Computed properties of K3Lu3Se2S4 (C2/m)

K3Lu3Se2S4 was built from KScSe2 (P-3m1) by replacing Sc by Lu, then replacing 66.7% of the Se by S in an ordered pattern.

HSE06: hybrid DFT (our DFT code), gave the structure
r2SCAN: meta-GGA DFT (our DFT code), relaxed for itself
PET-MAD-S 1.6: machine-learned potential, relaxed for itself

Computing times, on virtual CPUs of a shared AMD EPYC server
Method | k-points | One run
HSE06 (our DFT code) | 3×3×3 | 94 s on 2 CPUs
r2SCAN (our DFT code) | 5×5×4 | 95 s on 1 CPU
r2SCAN+D3(BJ) (our DFT code) | 5×5×4 | 68 s on 2 CPUs
mBEEF (VASP) | 5×5×4 | not given
CAM-B3LYP (our DFT code) | 3×3×2 | 1.7 min on 2 CPUs
PET-MAD-S 1.6 | n/a | under 1 s on 1 CPU
One run is the wall time to compute the 12-atom cell from scratch, at fixed geometry with those k-points, plus any analysis of its bands, orbitals and charges, which differs between methods. Semilocal runs correct the energies, forces and stresses of HSE06 (our DFT code) and CAM-B3LYP (our DFT code) for a coarse k-mesh, and a single run's time leaves them out.

The formation energy's elemental references include the S8 molecule.

The crystal is monoclinic (C2/m). Its primitive cell in POSCAR format:
K3Lu3Se2S4
1.0
-0.0032 -0.0051 6.9187
5.9902 -0.0051 -3.4621
-0.0098 7.6394 -0.0057
K Lu S Se
3 3 4 2
Direct
0.0086 0.9914 0
0.3333 0.6667 0
0.6581 0.3419 0
0.0058 0.9942 0.5
0.3333 0.6667 0.5
0.6609 0.3391 0.5
0.0005 0.6647 0.6921
0.3314 0.3339 0.6921
0.3353 0.9995 0.3079
0.6661 0.6686 0.3079
0.6704 0.0037 0.709
0.9963 0.3296 0.291

Property | HSE06 | r2SCAN | PET-MAD-S 1.6
Band gap (eV) | 3.25 | 2.67 | n/a
Formation energy (eV/atom) | −1.969 | −2.062 | −2.079
Volume per atom (Å³) | 26.38 | 26.09 | 25.97
Bulk modulus (GPa) | n/a | n/a | 44
Harmonic-mean hole mass (m_e) | n/a | 0.50 | n/a

In HSE06 the gap is indirect. CAM-B3LYP typically makes a semiconductor's gap 2.5 eV too wide. The hybrid CAM-B3LYP in our DFT code disagrees on the band gap, giving 6.11 eV.

At 0 K, HSE06 finds no imaginary vibration at the zone centre. Its HSE06 energy of mixing from KLuSe2 and KLuS2 in the P-3m1 structure is +5 meV/atom.